Orthorhombic HfPdAu2 from first principles

The starting structure is a calculated one from the Open Quantum Materials Database.

How was it computed?
Our DFT code relaxed the cell in r2SCAN, with our DFT code's soft PAW datasets, plane waves to 500 eV, Gaussian smearing of 0.1 eV. That geometry also served for the hybrid HSE06 (our DFT code). A copy was also relaxed with PBEsol (our DFT code) and the machine-learned potential PET-OMat-S.

Computing times, on virtual CPUs of a shared AMD EPYC server
Method | k-points | One run
r2SCAN (our DFT code) | 7×6×7 | 85 s on 1 CPU
r2SCAN (VASP) | 7×6×7 | not given
PBEsol (our DFT code) | 7×6×7 | 66 s on 1 CPU
MS0 (VASP) | 7×6×7 | not given
r2SCAN+rVV10 (our DFT code) | 7×6×7 | 50 s on 1 CPU
HSE06 (our DFT code) | 7×6×7 | 68 s on 8 CPUs
HISS (our DFT code) | 7×6×7 | 80 s on 8 CPUs
PET-OMat-S | n/a | under 1 s on 1 CPU
One run is the wall time to compute the 8-atom cell from scratch, at fixed geometry with those k-points, plus any analysis of its bands, orbitals and charges, which differs between methods.

HSE06 tends to make a metal's bands too wide and its moments too large, so a GGA is often nearer to measurement. The density of states is a broadened average over interpolated bands, and can be 20% or more from the value at the Fermi level itself.

Where are the atoms?
{"space_group": "Pmmn (No. 59, origin choice 1)", "abc_angstrom": [4.798, 5.728, 5.016], "angles": [90, 90, 90], "sites": [["Pd", "2b", 0.5, 0, 0.15], ["Hf", "2a", 0, 0, 0.8525], ["Au", "4e", 0, 0.2533, 0.3408]]}

What does the calculation predict?
Property | Method and value
Formation energy (eV/atom) | r2SCAN gives −0.651, PBEsol gives −0.661, PET-OMat-S gives −0.635
Volume per atom (Å³) | r2SCAN gives 17.23, PBEsol gives 16.84, PET-OMat-S gives 17.57
Bulk modulus (GPa) | PBEsol gives 184, PET-OMat-S gives 150
Density of states at E_F (states/eV per atom) | r2SCAN gives 0.37, HSE06 gives 0.30, PBEsol gives 0.42
Shear modulus (GPa) | PBEsol gives 55, PET-OMat-S gives 44
Debye temperature from elasticity (K) | PBEsol gives 237, PET-OMat-S gives 214
Highest phonon at Γ (cm⁻¹) | PBEsol gives 176, PET-OMat-S gives 156

It has no band gap in r2SCAN. It has none in HSE06 or HISS either.

What is known of its stability?
At 0 K, PBEsol finds no imaginary vibration at the zone centre.